Crystal record: Hf4InGaC2 (P-6m2)

Hf4InGaC2 was derived from Hf4InGaN2 (P-6m2) by replacing N by C.

Method
The geometry is from r2SCAN (our DFT code, 500 eV cutoff) under symmetry constraints. Values from the hybrid HSE06 (our DFT code) and PBEsol (our DFT code) follow a separate relaxation.

Computing times, on virtual CPUs of a shared Intel Xeon server
Method | k-points | One run
r2SCAN (our DFT code) | 14×14×3 | 3 min on 1 CPU
PBEsol (our DFT code) | 14×14×3 | 2.1 min on 1 CPU
r2SCAN-L (VASP) | 14×14×3 | not given
r2SCAN+D3(BJ) (our DFT code) | 14×14×3 | 1.7 min on 1 CPU
HSE06 (our DFT code) | 11×11×3 | 96 s on 8 CPUs
One run is the wall time to compute the 8-atom cell from scratch, at fixed geometry with those k-points, plus any analysis of its bands, orbitals and charges, which differs between methods.

The formation energy's elemental references include diamond-cubic C. The resistivity is only the part that phonons cause in a perfect, ordered crystal, by the Boltzmann equation with harmonic phonons and no thermal expansion. In tests, half of 74 compounds measured 1.1 to 2 times r2SCAN's value, or 1.2 to 2.1 times PBEsol's, in part from their defects. A quarter measured more, carbides often several times as much, and a few about a third less than was computed. Spin-orbit coupling is left out, and can matter with Hf: in tests with Ta, W, Re, Ir and Pt, leaving it out put the resistivity 4 to 36% low. The mean over directions is the inverse of the mean conductivity, and is near a polycrystal's value. HSE06 tends to make a metal's bands too wide and its moments too large, so a GGA is often nearer to measurement.

Structure
Hexagonal, P-6m2 (No. 187), with a = 3.297 Å, c = 14.366 Å
C 2h (1/3, 2/3, 0.2578)
Ga 1b (0, 0, 1/2)
In 1e (2/3, 1/3, 0)
Hf 2i (2/3, 1/3, 0.3444), 2g (0, 0, 0.1730)

Properties
Formation energy (eV/atom): r2SCAN gives −0.859, HSE06 gives −0.843, PBEsol gives −0.793
Volume per atom (Å³): r2SCAN gives 16.90, HSE06 gives 16.98, PBEsol gives 16.57
Resistivity from phonons at 300 K (mean over directions), in μΩ cm: r2SCAN gives 15.8, PBEsol gives 14.9
Bulk modulus (GPa): PBEsol gives 144

It has no band gap in r2SCAN, and the states at the Fermi level are mainly Hf d. It has none in HSE06 either.

Stability
At 0 K, r2SCAN finds no imaginary vibration in a supercell of 400 atoms.